Relaxed structures: SrPtAl6

In SrPtAl6, a fraction x of the Pt atoms was replaced by Au. Every composition used one cell of 16 atoms with 2 of these sites, and the atoms and the lattice relaxed.

SrPtAl6 (P4/mmm), relaxed in r2SCAN (our DFT code):
{"group": "P4/mmm", "cell": {"a": 4.33, "c": 8.514}, "sites": [["Al", "2h", 0.5, 0.5, 0.1519], ["Al", "4i", 0, 0.5, 0.3371], ["Pt", "1b", 0, 0, 0.5], ["Sr", "1a", 0, 0, 0]]}

SrPtAl6 (P4/mmm), relaxed in PBEsol (Quantum ESPRESSO):
{"group": "P4/mmm", "cell": {"a": 4.302, "c": 8.503}, "sites": [["Al", "2h", 0.5, 0.5, 0.1505], ["Al", "4i", 0, 0.5, 0.3363], ["Pt", "1b", 0, 0, 0.5], ["Sr", "1a", 0, 0, 0]]}

SrPtAl6 (P4/mmm), relaxed in PBEsol+SOC (our DFT code):
{"group": "P4/mmm", "cell": {"a": 4.301, "c": 8.507}, "sites": [["Al", "2h", 0.5, 0.5, 0.1505], ["Al", "4i", 0, 0.5, 0.3366], ["Pt", "1b", 0, 0, 0.5], ["Sr", "1a", 0, 0, 0]]}

SrPtAl6 (P4/mmm), relaxed in r2SCAN-L (VASP):
{"group": "P4/mmm", "cell": {"a": 4.322, "c": 8.472}, "sites": [["Al", "2h", 0.5, 0.5, 0.1518], ["Al", "4i", 0, 0.5, 0.3358], ["Pt", "1b", 0, 0, 0.5], ["Sr", "1a", 0, 0, 0]]}

SrPtAl6 (P4/mmm), relaxed in HSE06 (our DFT code):
{"group": "P4/mmm", "cell": {"a": 4.329, "c": 8.507}, "sites": [["Al", "2h", 0.5, 0.5, 0.1515], ["Al", "4i", 0, 0.5, 0.3373], ["Pt", "1b", 0, 0, 0.5], ["Sr", "1a", 0, 0, 0]]}

SrPtAl6 (P4/mmm), relaxed in HSEsol+SOC (our DFT code):
{"group": "P4/mmm", "cell": {"a": 4.297, "c": 8.474}, "sites": [["Al", "2h", 0.5, 0.5, 0.1509], ["Al", "4i", 0, 0.5, 0.3375], ["Pt", "1b", 0, 0, 0.5], ["Sr", "1a", 0, 0, 0]]}

SrPtAl6 (P4/mmm), relaxed in LDA (SIESTA):
{"group": "P4/mmm", "cell": {"a": 4.274, "c": 8.443}, "sites": [["Al", "2h", 0.5, 0.5, 0.1499], ["Al", "4i", 0, 0.5, 0.3353], ["Pt", "1b", 0, 0, 0.5], ["Sr", "1a", 0, 0, 0]]}

Sr2PtAuAl12 (I4/mmm), relaxed in PBEsol (Quantum ESPRESSO):
{"group": "I4/mmm", "cell": {"a": 6.102, "c": 17.11}, "sites": [["Al", "8g", 0, 0.5, 0.1749], ["Al", "16m", 0.2453, 0.2453, 0.4165], ["Au", "2a", 0, 0, 0], ["Pt", "2b", 0, 0, 0.5], ["Sr", "4e", 0, 0, 0.2483]]}

Sr2PtAuAl12 (I4/mmm), relaxed in PBEsol+SOC (our DFT code):
{"group": "I4/mmm", "cell": {"a": 6.099, "c": 17.117}, "sites": [["Al", "8g", 0, 0.5, 0.175], ["Al", "16m", 0.2454, 0.2454, 0.4167], ["Au", "2a", 0, 0, 0], ["Pt", "2b", 0, 0, 0.5], ["Sr", "4e", 0, 0, 0.2483]]}

Sr2PtAuAl12 (I4/mmm), relaxed in r2SCAN-L (VASP):
{"group": "I4/mmm", "cell": {"a": 6.129, "c": 17.059}, "sites": [["Al", "8g", 0, 0.5, 0.1744], ["Al", "16m", 0.2448, 0.2448, 0.4159], ["Au", "2a", 0, 0, 0], ["Pt", "2b", 0, 0, 0.5], ["Sr", "4e", 0, 0, 0.248]]}

Sr2PtAuAl12 (I4/mmm), relaxed in HSE06 (our DFT code):
{"group": "I4/mmm", "cell": {"a": 6.139, "c": 17.139}, "sites": [["Al", "8g", 0, 0.5, 0.1746], ["Al", "16m", 0.2447, 0.2447, 0.4169], ["Au", "2a", 0, 0, 0], ["Pt", "2b", 0, 0, 0.5], ["Sr", "4e", 0, 0, 0.2481]]}

Sr2PtAuAl12 (I4/mmm), relaxed in HSEsol+SOC (our DFT code):
{"group": "I4/mmm", "cell": {"a": 6.088, "c": 17.067}, "sites": [["Al", "8g", 0, 0.5, 0.1749], ["Al", "16m", 0.2451, 0.2451, 0.417], ["Au", "2a", 0, 0, 0], ["Pt", "2b", 0, 0, 0.5], ["Sr", "4e", 0, 0, 0.2482]]}

Sr2PtAuAl12 (I4/mmm), relaxed in LDA (SIESTA):
{"group": "I4/mmm", "cell": {"a": 6.063, "c": 16.956}, "sites": [["Al", "8g", 0, 0.5, 0.1752], ["Al", "16m", 0.2455, 0.2455, 0.416], ["Au", "2a", 0, 0, 0], ["Pt", "2b", 0, 0, 0.5], ["Sr", "4e", 0, 0, 0.2483]]}

SrAuAl6 (P4/mmm), relaxed in r2SCAN (our DFT code):
{"group": "P4/mmm", "cell": {"a": 4.343, "c": 8.658}, "sites": [["Al", "2h", 0.5, 0.5, 0.1506], ["Al", "4i", 0, 0.5, 0.3295], ["Au", "1b", 0, 0, 0.5], ["Sr", "1a", 0, 0, 0]]}

SrAuAl6 (P4/mmm), relaxed in PBEsol (Quantum ESPRESSO):
{"group": "P4/mmm", "cell": {"a": 4.334, "c": 8.578}, "sites": [["Al", "2h", 0.5, 0.5, 0.1497], ["Al", "4i", 0, 0.5, 0.3289], ["Au", "1b", 0, 0, 0.5], ["Sr", "1a", 0, 0, 0]]}

SrAuAl6 (P4/mmm), relaxed in PBEsol+SOC (our DFT code):
{"group": "P4/mmm", "cell": {"a": 4.325, "c": 8.6}, "sites": [["Al", "2h", 0.5, 0.5, 0.1496], ["Al", "4i", 0, 0.5, 0.3292], ["Au", "1b", 0, 0, 0.5], ["Sr", "1a", 0, 0, 0]]}

SrAuAl6 (P4/mmm), relaxed in r2SCAN-L (VASP):
{"group": "P4/mmm", "cell": {"a": 4.341, "c": 8.601}, "sites": [["Al", "2h", 0.5, 0.5, 0.1504], ["Al", "4i", 0, 0.5, 0.3279], ["Au", "1b", 0, 0, 0.5], ["Sr", "1a", 0, 0, 0]]}

SrAuAl6 (P4/mmm), relaxed in HSE06 (our DFT code):
{"group": "P4/mmm", "cell": {"a": 4.339, "c": 8.674}, "sites": [["Al", "2h", 0.5, 0.5, 0.1499], ["Al", "4i", 0, 0.5, 0.3292], ["Au", "1b", 0, 0, 0.5], ["Sr", "1a", 0, 0, 0]]}

SrAuAl6 (P4/mmm), relaxed in HSEsol+SOC (our DFT code):
{"group": "P4/mmm", "cell": {"a": 4.303, "c": 8.63}, "sites": [["Al", "2h", 0.5, 0.5, 0.1494], ["Al", "4i", 0, 0.5, 0.3297], ["Au", "1b", 0, 0, 0.5], ["Sr", "1a", 0, 0, 0]]}

SrAuAl6 (P4/mmm), relaxed in LDA (SIESTA):
{"group": "P4/mmm", "cell": {"a": 4.298, "c": 8.525}, "sites": [["Al", "2h", 0.5, 0.5, 0.1491], ["Al", "4i", 0, 0.5, 0.3284], ["Au", "1b", 0, 0, 0.5], ["Sr", "1a", 0, 0, 0]]}
